Relaxed structures: NdCuSi

Films of NdCuSi with (11-20) faces were cut to different thicknesses. Each has the bulk's composition, and bare surfaces. The in-plane lattice was held at the bulk's, and all atoms relaxed.

NdCuSi (P63/mmc), spin-polarized, relaxed in PBEsol (VASP):
{"group": "P6_3/mmc", "cell": {"a": 4.129, "c": 7.923}, "sites": [["Cu", "2c", "1/3", "2/3", 0.25], ["Nd", "2a", 0, 0, 0], ["Si", "2d", "1/3", "2/3", 0.75]]}

NdCuSi (P63/mmc), spin-polarized, relaxed in PBEsol+U+D3(BJ) (our DFT code):
{"group": "P6_3/mmc", "cell": {"a": 4.104, "c": 7.717}, "sites": [["Cu", "2c", "1/3", "2/3", 0.25], ["Nd", "2a", 0, 0, 0], ["Si", "2d", "1/3", "2/3", 0.75]]}

NdCuSi (P63/mmc), spin-polarized, relaxed in r2SCAN (our DFT code):
{"group": "P6_3/mmc", "cell": {"a": 4.173, "c": 8.032}, "sites": [["Cu", "2c", "1/3", "2/3", 0.25], ["Nd", "2a", 0, 0, 0], ["Si", "2d", "1/3", "2/3", 0.75]]}

The (11-20) surface of NdCuSi (P63/mmc), 4.1 Å film, spin-polarized, relaxed in PBEsol (VASP):
12
Lattice="7.9232 0 0 0 7.1523 0 0 0 15.0647" pbc="T T F"
Si 1.981 1.276 6.513
Si 5.942 5.876 6.513
Cu 5.942 1.03 6.596
Nd 0 3.576 6.633
Nd 3.962 3.576 6.633
Cu 1.981 6.123 6.596
Nd 0 0 8.432
Nd 3.962 0 8.432
Cu 1.981 2.546 8.469
Cu 5.942 4.606 8.469
Si 5.942 2.3 8.552
Si 1.981 4.852 8.552
